Relaxed structures: CsF

Films of CsF with (110) faces were cut to different thicknesses. Each has the bulk's composition, and bare surfaces. The in-plane lattice was held at the bulk's, and all atoms relaxed.

The (110) surface of CsF (Fm-3m), 4.3 Å film, relaxed in PBEsol (GPAW):
4
Lattice="4.2152 0 0 0 5.9612 0 0 0 15.1317" pbc="T T F"
Cs 2.108 2.981 6.523
F 2.108 0 6.889
F 0 2.981 8.243
Cs 0 0 8.608

The (110) surface of CsF (Fm-3m), 8.5 Å film, relaxed in PBEsol (GPAW):
8
Lattice="4.2152 0 0 0 5.9612 0 0 0 19.3952" pbc="T T F"
Cs 2.108 2.981 6.536
F 2.108 0 6.804
F 0 2.981 8.386
Cs 0 0 8.652
Cs 2.108 2.981 10.743
F 2.108 0 11.01
F 0 2.981 12.591
Cs 0 0 12.86

The (110) surface of CsF (Fm-3m), 12.8 Å film, relaxed in PBEsol (GPAW):
12
Lattice="4.2152 0 0 0 5.9612 0 0 0 23.6587" pbc="T T F"
Cs 2.108 2.981 6.571
F 2.108 0 6.819
F 0 2.981 8.448
Cs 0 0 8.684
Cs 2.108 2.981 10.728
F 2.108 0 10.937
F 0 2.981 12.722
Cs 0 0 12.93
Cs 2.108 2.981 14.975
F 2.108 0 15.211
F 0 2.981 16.84
Cs 0 0 17.087

The (110) surface of CsF (Fm-3m), 17.1 Å film, relaxed in PBEsol (GPAW):
16
Lattice="4.2152 0 0 0 5.9612 0 0 0 27.9222" pbc="T T F"
Cs 2.108 2.981 6.61
F 2.108 0 6.807
F 0 2.981 8.512
Cs 0 0 8.685
Cs 2.108 2.981 10.771
F 2.108 0 10.899
F 0 2.981 12.825
Cs 0 0 12.937
Cs 2.108 2.981 14.985
F 2.108 0 15.097
F 0 2.981 17.023
Cs 0 0 17.152
Cs 2.108 2.981 19.237
F 2.108 0 19.41
F 0 2.981 21.115
Cs 0 0 21.312
